Relaxed structures: Sc6As5Te

One point defect at a time was put into Sc6As5Te: Te-on-Sc antisite (site 2 of 2); Te-on-As antisite (site 1 of 3). The perfect cell has 36 atoms. Its lattice was held, and the atoms relaxed.

Sc6As5Te (C2/m), relaxed in r2SCAN:
{"group": "C2/m", "cell": {"a": 6.794, "b": 11.755, "c": 6.789, "beta": 109.53}, "sites": [["As", "2a", 0, 0, 0], ["As", "4g", 0, 0.3385, 0], ["As", "4h", 0, 0.1673, 0.5], ["Sc", "4i", 0.2349, 0, 0.7576], ["Sc", "8j", 0.2376, 0.1756, 0.2403], ["Te", "2d", 0, 0.5, 0.5]]}

Sc6As5Te (C2/m), relaxed in PBEsol:
{"group": "C2/m", "cell": {"a": 6.713, "b": 11.611, "c": 6.709, "beta": 109.52}, "sites": [["As", "2a", 0, 0, 0], ["As", "4g", 0, 0.3392, 0], ["As", "4h", 0, 0.1676, 0.5], ["Sc", "4i", 0.2351, 0, 0.7562], ["Sc", "8j", 0.2379, 0.1751, 0.2398], ["Te", "2d", 0, 0.5, 0.5]]}

Sc6As5Te (C2/m), relaxed in r2SCAN+D3(BJ):
{"group": "C2/m", "cell": {"a": 6.751, "b": 11.68, "c": 6.746, "beta": 109.53}, "sites": [["As", "2a", 0, 0, 0], ["As", "4g", 0, 0.3386, 0], ["As", "4h", 0, 0.1674, 0.5], ["Sc", "4i", 0.2351, 0, 0.7571], ["Sc", "8j", 0.2378, 0.1754, 0.2402], ["Te", "2d", 0, 0.5, 0.5]]}

A neutral Te-on-Sc antisite (site 2 of 2) in Sc6As5Te (C2/m), 36-atom cell, relaxed in r2SCAN:
36
Lattice="1.128 -5.8773 6.3985 1.128 5.8773 6.3985 -9.0633 0 6.3994" pbc="T T T"
Te -4.526 0.006 3.212
Sc 0.034 -3.844 4.824
Sc -0.183 0.047 4.811
Sc 0.034 3.799 4.892
As -5.665 -1.908 6.399
As -2.288 0.007 6.388
As -5.643 1.881 6.42
As 1.127 1.886 6.399
Sc -4.589 -3.821 7.928
Sc -1.268 -2.041 7.913
Sc -1.198 2.045 7.943
Sc -4.539 3.817 7.948
Sc -1.05 5.833 7.931
Sc -4.413 -0.021 7.969
As -6.785 -3.907 9.62
As -0.043 -3.925 9.606
As -3.395 -1.973 9.597
Te -6.812 -0.009 9.61
Te 0.006 -0.039 9.577
As -3.393 1.951 9.605
As -6.765 3.904 9.638
As -0.007 3.9 9.602
Sc -5.554 -2.051 11.232
Sc -2.378 -0.002 11.243
Sc -5.759 -5.858 11.269
Sc -2.241 -3.796 11.271
Sc -5.578 2.026 11.288
Sc -2.216 3.798 11.258
As -7.935 -1.847 12.743
As -1.137 -1.915 12.794
As -4.517 -0.023 12.812
As -1.129 1.887 12.793
As -7.932 5.848 12.8
Te -6.953 -3.63 14.296
Sc -6.855 3.793 14.343
Sc -6.648 0.059 14.364

A neutral Te-on-Sc antisite (site 2 of 2) in Sc6As5Te (C2/m), 36-atom cell, relaxed in PBEsol:
36
Lattice="1.1147 -5.8055 6.3233 1.1147 5.8055 6.3233 -8.9545 0 6.3238" pbc="T T T"
Te -4.471 0.008 3.176
Sc -0.18 0.044 4.746
Sc 0.032 -3.795 4.773
Sc 0.031 3.755 4.832
As -5.597 -1.877 6.328
As -2.264 0.01 6.312
As -5.574 1.849 6.346
As 1.113 1.853 6.323
Sc -4.529 -3.779 7.837
Sc -1.245 -2.009 7.816
Sc -1.181 2.015 7.846
Sc -1.045 5.764 7.848
Sc -4.359 -0.024 7.888
Sc -4.481 3.777 7.857
As -6.701 -3.853 9.512
As -0.044 -3.867 9.486
As -3.354 -1.952 9.486
Te -6.737 0.003 9.489
Te 0.007 -0.034 9.467
As -3.352 1.93 9.494
As -6.685 3.849 9.528
As -0.009 3.85 9.486
Sc -5.687 -5.796 11.12
Sc -2.21 -3.754 11.135
Sc -5.49 -2.018 11.107
Sc -2.344 -0.004 11.104
Sc -2.193 3.759 11.129
Sc -5.512 1.997 11.164
As -1.124 -1.885 12.644
As -7.847 -1.794 12.589
As -1.116 1.858 12.642
As -4.46 -0.022 12.664
As -7.835 5.775 12.652
Te -6.856 -3.619 14.099
Sc -6.57 0.051 14.208
Sc -6.77 3.743 14.176

A neutral Te-on-Sc antisite (site 2 of 2) in Sc6As5Te (C2/m), 36-atom cell, relaxed in r2SCAN+D3(BJ):
36
Lattice="1.1211 -5.8398 6.3578 1.1211 5.8398 6.3578 -9.0051 0 6.3582" pbc="T T T"
Te -4.497 0.007 3.192
Sc 0.033 -3.82 4.795
Sc -0.178 0.043 4.779
Sc 0.034 3.777 4.858
As -2.273 0.008 6.347
As -5.629 -1.894 6.359
As -5.608 1.867 6.379
As 1.12 1.872 6.357
Sc -4.558 -3.798 7.879
Sc -1.256 -2.026 7.862
Sc -4.385 -0.021 7.921
Sc -1.189 2.03 7.891
Sc -4.509 3.795 7.898
Sc -1.046 5.797 7.884
As -0.041 -3.897 9.543
As -3.373 -1.961 9.536
Te -6.769 -0.006 9.546
Te 0.006 -0.037 9.517
As -3.371 1.94 9.544
As -0.007 3.875 9.54
As -6.741 -3.88 9.56
As -6.723 3.878 9.576
Sc -5.72 -5.824 11.191
Sc -2.225 -3.775 11.198
Sc -5.52 -2.036 11.163
Sc -2.36 -0.002 11.169
Sc -5.544 2.011 11.218
Sc -2.203 3.777 11.187
As -1.13 -1.901 12.712
As -7.885 -1.83 12.664
As -4.488 -0.022 12.731
As -1.121 1.874 12.711
As -7.881 5.811 12.718
Te -6.903 -3.619 14.198
Sc -6.608 0.056 14.276
Sc -6.81 3.769 14.252

A neutral Te-on-As antisite (site 1 of 3) in Sc6As5Te (C2/m), 36-atom cell, relaxed in r2SCAN:
{"group": "C2/m", "cell": {"a": 12.994, "b": 11.755, "c": 11.095, "beta": 115.23}, "sites": [["As", "4g", 0, 0.3392, 0], ["As", "4h", 0, 0.3327, 0.5], ["As", "4i", 0.1671, 0.5, 0.334], ["As", "8j", 0.1635, 0.1649, 0.8318], ["As", "8j", 0.1673, 0.1622, 0.3333], ["Sc", "4i", 0.0005, 0, 0.2504], ["Sc", "4i", 0.1637, 0.5, 0.5707], ["Sc", "4i", 0.1692, 0.5, 0.0965], ["Sc", "8j", 0.0081, 0.3255, 0.2559], ["Sc", "8j", 0.1671, 0.1852, 0.0831], ["Sc", "8j", 0.174, 0.1757, 0.5872], ["Te", "2a", 0, 0, 0], ["Te", "2c", 0, 0, 0.5], ["Te", "4i", 0.1679, 0.5, 0.8341]]}

A neutral Te-on-As antisite (site 1 of 3) in Sc6As5Te (C2/m), 36-atom cell, relaxed in PBEsol:
{"group": "C2/m", "cell": {"a": 12.842, "b": 11.611, "c": 10.962, "beta": 115.23}, "sites": [["As", "4g", 0, 0.34, 0], ["As", "4h", 0, 0.3323, 0.5], ["As", "4i", 0.1672, 0.5, 0.334], ["As", "8j", 0.163, 0.1649, 0.8316], ["As", "8j", 0.1676, 0.1618, 0.3333], ["Sc", "4i", 0.0008, 0, 0.2506], ["Sc", "4i", 0.1633, 0.5, 0.5712], ["Sc", "4i", 0.1699, 0.5, 0.0962], ["Sc", "8j", 0.0081, 0.326, 0.2555], ["Sc", "8j", 0.1668, 0.1846, 0.0831], ["Sc", "8j", 0.1738, 0.175, 0.5869], ["Te", "2a", 0, 0, 0], ["Te", "2c", 0, 0, 0.5], ["Te", "4i", 0.168, 0.5, 0.8342]]}

A neutral Te-on-As antisite (site 1 of 3) in Sc6As5Te (C2/m), 36-atom cell, relaxed in r2SCAN+D3(BJ):
{"group": "C2/m", "cell": {"a": 12.912, "b": 11.68, "c": 11.024, "beta": 115.22}, "sites": [["As", "4g", 0, 0.3393, 0], ["As", "4h", 0, 0.3326, 0.5], ["As", "4i", 0.1672, 0.5, 0.334], ["As", "8j", 0.1634, 0.1649, 0.8318], ["As", "8j", 0.1674, 0.1621, 0.3333], ["Sc", "4i", 0.0006, 0, 0.2505], ["Sc", "4i", 0.1636, 0.5, 0.5709], ["Sc", "4i", 0.1694, 0.5, 0.0963], ["Sc", "8j", 0.0081, 0.3257, 0.2557], ["Sc", "8j", 0.167, 0.1849, 0.0831], ["Sc", "8j", 0.1739, 0.1755, 0.5871], ["Te", "2a", 0, 0, 0], ["Te", "2c", 0, 0, 0.5], ["Te", "4i", 0.1679, 0.5, 0.8341]]}
